Relaxed structures: EuPtGa3

In EuPtGa3, a fraction x of the Ga atoms was replaced by Al. Every composition used one cell of 10 atoms with 6 of these sites, and the atoms and the lattice relaxed.

EuPtGa3 (Fmm2), spin-polarized, relaxed in PBEsol:
{"group": "Fmm2", "cell": {"a": 6.022, "b": 6.029, "c": 10.604}, "sites": [["Eu", "4a", 0, 0, 0.9908], ["Ga", "4a", 0, 0, 0.3932], ["Ga", "8b", 0.25, 0.25, 0.2464], ["Pt", "4a", 0, 0, 0.6232]]}

EuPtAlGa2 (C2), spin-polarized, relaxed in PBEsol:
{"group": "C2", "cell": {"a": 5.965, "b": 10.778, "c": 4.185, "beta": 134.51}, "sites": [["Al", "2b", 0, 0.2551, 0.5], ["Eu", "2a", 0, 0.0094, 0], ["Ga", "2a", 0, 0.6057, 0], ["Ga", "2b", 0, 0.7528, 0.5], ["Pt", "2a", 0, 0.3771, 0]]}

EuPtAl2Ga (Fmm2), spin-polarized, relaxed in PBEsol:
{"group": "Fmm2", "cell": {"a": 5.944, "b": 5.947, "c": 10.863}, "sites": [["Al", "8b", 0.25, 0.25, 0.2454], ["Eu", "4a", 0, 0, 0.9902], ["Ga", "4a", 0, 0, 0.395], ["Pt", "4a", 0, 0, 0.624]]}

EuPtAl3 (Fmm2), spin-polarized, relaxed in PBEsol:
{"group": "Fmm2", "cell": {"a": 6.03, "b": 6.036, "c": 10.774}, "sites": [["Al", "4a", 0, 0, 0.398], ["Al", "8b", 0.25, 0.25, 0.243], ["Eu", "4a", 0, 0, 0.9922], ["Pt", "4a", 0, 0, 0.6238]]}
